Relaxed structures: TiPtGe

Shear strain was applied to TiPtGe between [001] and [110]. The strain is the decrease of the right angle between them, in hundredths of a radian. Only the atoms relaxed in the strained cells.

TiPtGe (F-43m), relaxed in SCAN+rVV10 (VASP):
{"group": "F-43m", "cell": {"a": 5.895}, "sites": [["Ge", "4b", 0, 0, 0.5], ["Pt", "4d", 0.25, 0.25, 0.75], ["Ti", "4a", 0, 0, 0]]}

TiPtGe (F-43m), +1.2% shear strain between [001] and [110], relaxed in HSE06 (our DFT code):
{"group": "Cm", "cell": {"a": 7.221, "b": 4.193, "c": 4.193, "beta": 124.81}, "sites": [["Ge", "2a", 0.5, 0, 0.502], ["Pt", "2a", 0.25, 0.5, 0.2498], ["Ti", "2a", 0, 0, 0.9982]]}

TiPtGe (F-43m), +1.2% shear strain between [001] and [110], relaxed in PBEsol (GPAW):
{"group": "Cm", "cell": {"a": 7.21, "b": 4.186, "c": 4.187, "beta": 124.81}, "sites": [["Ge", "2a", 0.5, 0, 0.5021], ["Pt", "2a", 0.25, 0.5, 0.2499], ["Ti", "2a", 0, 0, 0.998]]}

TiPtGe (F-43m), +1.2% shear strain between [001] and [110], relaxed in r2SCAN (our DFT code):
{"group": "Cm", "cell": {"a": 7.243, "b": 4.205, "c": 4.205, "beta": 124.81}, "sites": [["Ge", "2a", 0.5, 0, 0.502], ["Pt", "2a", 0.25, 0.5, 0.2499], ["Ti", "2a", 0, 0, 0.9981]]}

TiPtGe (F-43m), +1.2% shear strain between [001] and [110], relaxed in SCAN+rVV10 (VASP):
{"group": "Cm", "cell": {"a": 7.179, "b": 4.168, "c": 4.168, "beta": 124.81}, "sites": [["Ge", "2a", 0.4998, 0, 0.5027], ["Pt", "2a", 0.2499, 0.5, 0.2496], ["Ti", "2a", 0.0003, 0, 0.9978]]}

TiPtGe (F-43m), +2.4% shear strain between [001] and [110], relaxed in HSE06 (our DFT code):
{"group": "Cm", "cell": {"a": 7.18, "b": 4.193, "c": 4.193, "beta": 124.35}, "sites": [["Ge", "2a", 0.4999, 0, 0.504], ["Pt", "2a", 0.25, 0.5, 0.2497], ["Ti", "2a", 0.0001, 0, 0.9964]]}

TiPtGe (F-43m), +2.4% shear strain between [001] and [110], relaxed in PBEsol (GPAW):
{"group": "Cm", "cell": {"a": 7.169, "b": 4.186, "c": 4.187, "beta": 124.35}, "sites": [["Ge", "2a", 0.4999, 0, 0.5042], ["Pt", "2a", 0.25, 0.5, 0.2497], ["Ti", "2a", 0.0001, 0, 0.996]]}

TiPtGe (F-43m), +2.4% shear strain between [001] and [110], relaxed in r2SCAN (our DFT code):
{"group": "Cm", "cell": {"a": 7.201, "b": 4.205, "c": 4.206, "beta": 124.35}, "sites": [["Ge", "2a", 0.4999, 0, 0.504], ["Pt", "2a", 0.25, 0.5, 0.2498], ["Ti", "2a", 0.0001, 0, 0.9962]]}

TiPtGe (F-43m), +2.4% shear strain between [001] and [110], relaxed in SCAN+rVV10 (VASP):
{"group": "Cm", "cell": {"a": 7.138, "b": 4.168, "c": 4.168, "beta": 124.35}, "sites": [["Ge", "2a", 0.4995, 0, 0.5043], ["Pt", "2a", 0.2499, 0.5, 0.2499], ["Ti", "2a", 0.0007, 0, 0.9958]]}

TiPtGe (F-43m), +3.6% shear strain between [001] and [110], relaxed in HSE06 (our DFT code):
{"group": "Cm", "cell": {"a": 7.139, "b": 4.193, "c": 4.194, "beta": 123.88}, "sites": [["Ge", "2a", 0.4998, 0, 0.5059], ["Pt", "2a", 0.25, 0.5, 0.2495], ["Ti", "2a", 0.0001, 0, 0.9946]]}

TiPtGe (F-43m), +3.6% shear strain between [001] and [110], relaxed in PBEsol (GPAW):
{"group": "Cm", "cell": {"a": 7.128, "b": 4.186, "c": 4.187, "beta": 123.88}, "sites": [["Ge", "2a", 0.4999, 0, 0.5063], ["Pt", "2a", 0.25, 0.5, 0.2496], ["Ti", "2a", 0.0001, 0, 0.994]]}

TiPtGe (F-43m), +3.6% shear strain between [001] and [110], relaxed in r2SCAN (our DFT code):
{"group": "Cm", "cell": {"a": 7.16, "b": 4.205, "c": 4.206, "beta": 123.88}, "sites": [["Ge", "2a", 0.4999, 0, 0.5059], ["Pt", "2a", 0.25, 0.5, 0.2496], ["Ti", "2a", 0.0001, 0, 0.9944]]}

TiPtGe (F-43m), +3.6% shear strain between [001] and [110], relaxed in SCAN+rVV10 (VASP):
{"group": "Cm", "cell": {"a": 7.097, "b": 4.168, "c": 4.169, "beta": 123.88}, "sites": [["Ge", "2a", 0.4997, 0, 0.506], ["Pt", "2a", 0.25, 0.5, 0.25], ["Ti", "2a", 0.0003, 0, 0.994]]}

TiPtGe (F-43m), +3.6% shear strain between [001] and [110], relaxed in optB88-vdW (CP2K):
{"group": "Cm", "cell": {"a": 7.23, "b": 4.247, "c": 4.247, "beta": 123.88}, "sites": [["Ge", "2a", 0.4999, 0, 0.5063], ["Pt", "2a", 0.25, 0.5, 0.2495], ["Ti", "2a", 0.0001, 0, 0.9942]]}
